W3S7O2 (Cmmm)

This crystal was derived from WO3 (P6/mmm) by replacing 77.8% of the O by S in an ordered pattern.

r2SCAN: meta-GGA DFT (VASP), gave the structure
PET-MAD-S 1.6: machine-learned potential, relaxed for itself
vdW-DF2: plane-wave DFT (VASP), at the r2SCAN geometry

Computing times, on virtual CPUs of a shared Intel Xeon server
Method | k-points | One run
r2SCAN (VASP) | 5×5×8 | 4.7 min on 6 CPUs
vdW-DF2 (VASP) | 5×5×8 | 6.6 min on 2 CPUs
HSE06 (VASP) | 3×3×5 | 18 min on 16 CPUs
PET-MAD-S 1.6 | n/a | under 1 s on 1 CPU
One run is the wall time to compute the 12-atom cell from scratch, at fixed geometry with those k-points, plus any analysis of its bands, orbitals and charges, which differs between methods.

A machine-learned potential finds that this structure, once disturbed, distorts and gains at least 254 meV per atom. The formation energy's elemental references include the S8 molecule. vdW-DF2 is the second nonlocal van der Waals functional, made for molecules. The density of states is a broadened average over interpolated bands, and can be 20% or more from the value at the Fermi level itself.

Orthorhombic, Cmmm (No. 65), with a = 9.071 Å, b = 15.830 Å, c = 4.122 Å
O 4f (1/4, 1/4, 1/2)
S 2c (0, 1/2, 1/2), 8p (0.314, 0.1071, 0), 4i (0, 0.2157, 0)
W 4e (1/4, 1/4, 0), 2b (0, 1/2, 0)

Property | Method and value
Formation energy (eV/atom) | r2SCAN gives −0.354
Volume per atom (Å³) | r2SCAN gives 24.66, PET-MAD-S 1.6 gives 24.26
Bulk modulus (GPa) | PET-MAD-S 1.6 gives 101
Density of states within 0.4 eV of E_F (states/eV per atom) | r2SCAN gives 0.52, vdW-DF2 gives 0.57

It has no band gap in r2SCAN, and the states at the Fermi level are mainly S p and O p.

At 0 K, PET-MAD-S 1.6 finds it unstable, with imaginary vibration at the zone centre (down to 403i cm⁻¹).